Relaxed structures: TiNbSi4

Films of TiNbSi4 with (110) faces were cut to different thicknesses. Each has the bulk's composition, and bare surfaces. Indices refer to the conventional cell of the ordered crystal (F222). The in-plane lattice was held at the bulk's, and all atoms relaxed.

The (110) surface of TiNbSi4 (F222), 4.1 Å film, relaxed in PBEsol (VASP):
12
Lattice="8.5711 0 0 0 4.7694 0 0 0 16.4041" pbc="T T F"
Si 4.254 2.948 6.87
Si 5.587 0.514 7.128
Si 0.364 1.792 7.054
Ti 8.299 4.227 7.099
Nb 3 0.631 7.265
Si 2.066 3.086 8.153
Si 6.352 2.855 8.251
Nb 7.286 0.541 9.139
Si 1.302 0.658 9.277
Ti 4.014 1.715 9.305
Si 4.649 4.15 9.35
Si 8.539 2.994 9.535
